Relaxed structures: Hf3SSe5

One point defect at a time was put into Hf3SSe5: Se vacancy (site 4 of 5); H interstitial. The perfect cell has 36 atoms. Its lattice was held, and the atoms relaxed.

Hf3SSe5 (P3m1), relaxed in r2SCAN+D3(BJ):
{"group": "P3m1", "cell": {"a": 3.731, "c": 18.461}, "sites": [["Hf", "1b", "1/3", "2/3", 0.3341], ["Hf", "1b", "1/3", "2/3", 0.6727], ["Hf", "1b", "1/3", "2/3", 0.9972], ["S", "1a", 0, 0, 0.7466], ["Se", "1a", 0, 0, 0.0819], ["Se", "1a", 0, 0, 0.4189], ["Se", "1c", "2/3", "1/3", 0.2494], ["Se", "1c", "2/3", "1/3", 0.5868], ["Se", "1c", "2/3", "1/3", 0.9124]]}

A neutral Se vacancy (site 4 of 5) in Hf3SSe5 (P3m1), 36-atom cell, spin-polarized, relaxed in r2SCAN+D3(BJ):
{"group": "P3m1", "cell": {"a": 7.463, "c": 18.461}, "sites": [["Hf", "1c", "2/3", "1/3", 0.0018], ["Hf", "1c", "2/3", "1/3", 0.3271], ["Hf", "1c", "2/3", "1/3", 0.667], ["Hf", "3d", 0.1666, 0.3332, 0.3273], ["Hf", "3d", 0.1667, 0.3334, 0.6658], ["Hf", "3d", 0.1704, 0.3408, 0.0046], ["S", "1a", 0, 0, 0.2532], ["S", "3d", 0, 0.5, 0.2531], ["Se", "1a", 0, 0, 0.5811], ["Se", "1b", "1/3", "2/3", 0.0901], ["Se", "1b", "1/3", "2/3", 0.4132], ["Se", "1b", "1/3", "2/3", 0.7505], ["Se", "3d", 0.0031, 0.5015, 0.9175], ["Se", "3d", 0.3312, 0.1656, 0.0863], ["Se", "3d", 0.332, 0.166, 0.7512], ["Se", "3d", 0.3335, 0.1667, 0.4131], ["Se", "3d", 0.5005, 0.001, 0.5815]]}

A neutral Se vacancy (site 4 of 5) in Hf3SSe5 (P3m1), 36-atom cell, spin-polarized, relaxed in PBE+D3(BJ):
{"group": "P3m1", "cell": {"a": 7.402, "c": 18.101}, "sites": [["Hf", "1c", "2/3", "1/3", 0.002], ["Hf", "1c", "2/3", "1/3", 0.3269], ["Hf", "1c", "2/3", "1/3", 0.6672], ["Hf", "3d", 0.1666, 0.3332, 0.3274], ["Hf", "3d", 0.1667, 0.3334, 0.6655], ["Hf", "3d", 0.1699, 0.3399, 0.004], ["S", "1a", 0, 0, 0.2506], ["S", "3d", 0.0003, 0.5002, 0.2503], ["Se", "1a", 0, 0, 0.5774], ["Se", "1b", "1/3", "2/3", 0.0924], ["Se", "1b", "1/3", "2/3", 0.4166], ["Se", "1b", "1/3", "2/3", 0.7534], ["Se", "3d", 0.0029, 0.5015, 0.914], ["Se", "3d", 0.3308, 0.1654, 0.0895], ["Se", "3d", 0.3313, 0.1656, 0.7544], ["Se", "3d", 0.3338, 0.1669, 0.4164], ["Se", "3d", 0.5008, 0.0016, 0.5782]]}

A neutral H interstitial in Hf3SSe5 (P3m1), 36-atom cell, spin-polarized, relaxed in r2SCAN+D3(BJ):
{"group": "P3m1", "cell": {"a": 7.463, "c": 18.461}, "sites": [["H", "1c", "2/3", "1/3", 0.1836], ["Hf", "1b", "1/3", "2/3", 0.0031], ["Hf", "1b", "1/3", "2/3", 0.3308], ["Hf", "1b", "1/3", "2/3", 0.6677], ["Hf", "3d", 0.3187, 0.1594, 0.3317], ["Hf", "3d", 0.3327, 0.1664, 0.0032], ["Hf", "3d", 0.3334, 0.1667, 0.6676], ["S", "1c", "2/3", "1/3", 0.2571], ["S", "3d", 0.1665, 0.3329, 0.2556], ["Se", "1a", 0, 0, 0.0882], ["Se", "1a", 0, 0, 0.4211], ["Se", "1a", 0, 0, 0.7523], ["Se", "1c", "2/3", "1/3", 0.5829], ["Se", "1c", "2/3", "1/3", 0.9189], ["Se", "3d", 0.0006, 0.5003, 0.0885], ["Se", "3d", 0.1668, 0.3336, 0.5829], ["Se", "3d", 0.1669, 0.3337, 0.9186], ["Se", "3d", 0.5, 0, 0.7524], ["Se", "3d", 0.5016, 0.0031, 0.4146]]}

A neutral H interstitial in Hf3SSe5 (P3m1), 36-atom cell, spin-polarized, relaxed in PBE+D3(BJ):
{"group": "P3m1", "cell": {"a": 7.402, "c": 18.101}, "sites": [["H", "1c", "2/3", "1/3", 0.1795], ["Hf", "1b", "1/3", "2/3", 0.0025], ["Hf", "1b", "1/3", "2/3", 0.3307], ["Hf", "1b", "1/3", "2/3", 0.6678], ["Hf", "3d", 0.3193, 0.1597, 0.3321], ["Hf", "3d", 0.3328, 0.1664, 0.0032], ["Hf", "3d", 0.3335, 0.1667, 0.6676], ["S", "1c", "2/3", "1/3", 0.2553], ["S", "3d", 0.1665, 0.333, 0.253], ["Se", "1a", 0, 0, 0.0915], ["Se", "1a", 0, 0, 0.4244], ["Se", "1a", 0, 0, 0.7555], ["Se", "1c", "2/3", "1/3", 0.5797], ["Se", "1c", "2/3", "1/3", 0.9155], ["Se", "3d", 0.0014, 0.5007, 0.0915], ["Se", "3d", 0.1667, 0.3333, 0.9152], ["Se", "3d", 0.1668, 0.3336, 0.5796], ["Se", "3d", 0.5, 0, 0.7556], ["Se", "3d", 0.5015, 0.0031, 0.4182]]}
